Relaxed structures: WS2

Biaxial strain was applied to WS2 in the (0001) plane. Positive strain is tensile. The atoms and the rest of the lattice relaxed, so that the only stress is the imposed one.

WS2 (P63/mmc), -2% biaxial strain in the (0001) plane, relaxed in PBE+D3(BJ) (VASP):
{"group": "P6_3/mmc", "cell": {"a": 3.091, "c": 12.211}, "sites": [["S", "4f", "1/3", "2/3", 0.6191], ["W", "2c", "1/3", "2/3", 0.25]]}

WS2 (P63/mmc), -2% biaxial strain in the (0001) plane, relaxed in vdW-DF-cx (SIESTA):
{"group": "P6_3/mmc", "cell": {"a": 3.1, "c": 12.32}, "sites": [["S", "4f", "1/3", "2/3", 0.6194], ["W", "2c", "1/3", "2/3", 0.25]]}

WS2 (P63/mmc), -1% biaxial strain in the (0001) plane, relaxed in PBE+D3(BJ) (VASP):
{"group": "P6_3/mmc", "cell": {"a": 3.122, "c": 12.172}, "sites": [["S", "4f", "1/3", "2/3", 0.6197], ["W", "2c", "1/3", "2/3", 0.25]]}

WS2 (P63/mmc), -1% biaxial strain in the (0001) plane, relaxed in vdW-DF-cx (SIESTA):
{"group": "P6_3/mmc", "cell": {"a": 3.132, "c": 12.273}, "sites": [["S", "4f", "1/3", "2/3", 0.6199], ["W", "2c", "1/3", "2/3", 0.25]]}

WS2 (P63/mmc), +1% biaxial strain in the (0001) plane, relaxed in PBE+D3(BJ) (VASP):
{"group": "P6_3/mmc", "cell": {"a": 3.185, "c": 12.093}, "sites": [["S", "4f", "1/3", "2/3", 0.6207], ["W", "2c", "1/3", "2/3", 0.25]]}

WS2 (P63/mmc), +1% biaxial strain in the (0001) plane, relaxed in vdW-DF-cx (SIESTA):
{"group": "P6_3/mmc", "cell": {"a": 3.195, "c": 12.183}, "sites": [["S", "4f", "1/3", "2/3", 0.6208], ["W", "2c", "1/3", "2/3", 0.25]]}

WS2 (P63/mmc), +2% biaxial strain in the (0001) plane, relaxed in PBE+D3(BJ) (VASP):
{"group": "P6_3/mmc", "cell": {"a": 3.217, "c": 12.054}, "sites": [["S", "4f", "1/3", "2/3", 0.6212], ["W", "2c", "1/3", "2/3", 0.25]]}

WS2 (P63/mmc), +2% biaxial strain in the (0001) plane, relaxed in vdW-DF-cx (SIESTA):
{"group": "P6_3/mmc", "cell": {"a": 3.227, "c": 12.146}, "sites": [["S", "4f", "1/3", "2/3", 0.6213], ["W", "2c", "1/3", "2/3", 0.25]]}

WS2 (P63/mmc), +2% biaxial strain in the (0001) plane, other dimensions held, relaxed in PBE+D3(BJ) (VASP):
{"group": "P6_3/mmc", "cell": {"a": 3.217, "c": 12.13}, "sites": [["S", "4f", "1/3", "2/3", 0.6219], ["W", "2c", "1/3", "2/3", 0.25]]}

WS2 (P63/mmc), +2% biaxial strain in the (0001) plane, other dimensions held, relaxed in vdW-DF-cx (SIESTA):
{"group": "P6_3/mmc", "cell": {"a": 3.227, "c": 12.228}, "sites": [["S", "4f", "1/3", "2/3", 0.6221], ["W", "2c", "1/3", "2/3", 0.25]]}
